Relaxed structures: WMoN2

In WMoN2, one Mo atom in 8 (site 2 of 2) was replaced by Ti or Mn. All runs used one cell of 32 atoms, in which the atoms and the lattice relaxed.

Ti substituting for Mo (site 2 of 2) in WMoN2 (P3m1), 1 in 8, relaxed in PBEsol (VASP):
{"group": "P3m1", "cell": {"a": 5.669, "c": 11.384}, "sites": [["Mo", "1a", 0, 0, 0.7536], ["Mo", "3d", 0.0006, 0.5003, 0.9981], ["Mo", "3d", 0.5007, 0.0013, 0.752], ["N", "1b", "1/3", "2/3", 0.6297], ["N", "1b", "1/3", "2/3", 0.873], ["N", "1c", "2/3", "1/3", 0.1291], ["N", "1c", "2/3", "1/3", 0.3683], ["N", "3d", 0.1655, 0.331, 0.1287], ["N", "3d", 0.1669, 0.3338, 0.3688], ["N", "3d", 0.3313, 0.1656, 0.8727], ["N", "3d", 0.3335, 0.1667, 0.6292], ["Ti", "1a", 0, 0, 0.9985], ["W", "1a", 0, 0, 0.2474], ["W", "1a", 0, 0, 0.5024], ["W", "3d", 0, 0.5, 0.5018], ["W", "3d", 0.0012, 0.5006, 0.2481]]}

Mn substituting for Mo (site 2 of 2) in WMoN2 (P3m1), 1 in 8, spin-polarized, relaxed in PBEsol (VASP):
{"group": "P3m1", "cell": {"a": 5.662, "c": 11.386}, "sites": [["Mn", "1a", 0, 0, 0.9943], ["Mo", "1a", 0, 0, 0.7546], ["Mo", "3d", 0.001, 0.5005, 0.998], ["Mo", "3d", 0.5014, 0.0028, 0.752], ["N", "1b", "1/3", "2/3", 0.6296], ["N", "1b", "1/3", "2/3", 0.873], ["N", "1c", "2/3", "1/3", 0.1293], ["N", "1c", "2/3", "1/3", 0.3686], ["N", "3d", 0.1665, 0.3331, 0.3687], ["N", "3d", 0.1677, 0.3354, 0.1304], ["N", "3d", 0.3332, 0.1666, 0.6292], ["N", "3d", 0.3341, 0.167, 0.8721], ["W", "1a", 0, 0, 0.2457], ["W", "1a", 0, 0, 0.5023], ["W", "3d", 0.0003, 0.5001, 0.502], ["W", "3d", 0.0023, 0.5011, 0.2485]]}
